DyCo3As2 (C2/m)

The starting structure is that of GdPd3As2 (C2/m), with Gd replaced by Dy, and Pd replaced by Co.

Method
VASP relaxed the atoms and the lattice in PBE, with PBE PAW potentials (Co, As, Dy_3), a 520 eV cutoff, Gaussian smearing of 0.1 eV and 7×7×3 k-points along the computed cell's own vectors. The spins are collinear and spin–orbit coupling is left out, so no moment has an orbital part. An atom's moment is the part within a sphere round it, so the atoms' moments needn't add up to the cell's.

Computing times, on virtual CPUs of a shared Intel Xeon server
Method | k-points | Work | Runs | Total CPU time
PBE (VASP) | 7×7×3 | 1 cell of 18 atoms, relaxed | 4 | 4.5 h
A total includes any relaxation, mostly from another method's geometry, and further runs for band edges, spin states, other properties or references, whose cells and meshes can differ.

The 4f electrons of Dy are frozen in the core, as in Dy³⁺, so no computed moment includes theirs. By Hund's rules the free ion has 10 μB, from spin and orbit together, and a crystal's field can lower that. The PBE formation energy is against the pure elements, each relaxed by the same method, and has no fitted corrections. In a test on known compounds, such values lay typically 0.05 eV per atom from measured enthalpies, and over 0.18 in one case of ten. It doesn't show whether the crystal is stable against other compounds.

Structure
The crystal is monoclinic (C2/m). Its 18-atom cell in extended XYZ format, in Å:
18
Lattice="0 -3.7818 0 -7.711 1.8909 -0.047 2.7766 0 -8.9553" pbc="T T T"
Co -0.066 -1.891 -8.678
Co -5.157 -1.891 -5.982
Co -2.231 0 -3.531
Co -4.868 0 -0.325
Co -3.603 0 -7.123
Co -1.331 -1.891 -1.88
Co 0.223 0 -3.02
Co 1.388 -1.891 -4.478
Co -2.704 -1.891 -5.471
As -4.039 0 -4.886
As 1.609 -1.891 -6.99
As -2.259 -1.891 -7.813
As -0.896 -1.891 -4.116
As -2.676 0 -1.189
As -6.543 0 -2.012
Dy -0.486 0 -6.286
Dy 0 0 0
Dy -4.449 -1.891 -2.716

Spin moments in μB, without the 4f electrons of Dy, in the same order of atoms:
PBE: −0.03 0.01 0.10 −0.03 0.05 0.05 0.01 −0.02 0.10 0.00 0.00 0.00 0.00 0.00 0.00 0.00 −0.01 0.00

Results
Property | Method and value
Net spin moment of the 18-atom cell, without the 4f electrons of Dy | PBE gives 0.21 μB
Formation energy | PBE gives −0.623 eV/atom
Volume | PBE gives 14.54 Å³ per atom

In PBE the state given has parallel spins, and no gap or one of under 0.1 eV. Its spins started with sizes of 2.5 μB on Co. The crystal was first relaxed from a start with parallel spins, and two other patterns of signs were then tried at that geometry. Both ended with much the same moments as the first. An order that wasn't tried may lie lower. The relaxation kept the symmetry of the atoms and their starting spins. Any distortions of under 0.02 Å were then averaged out.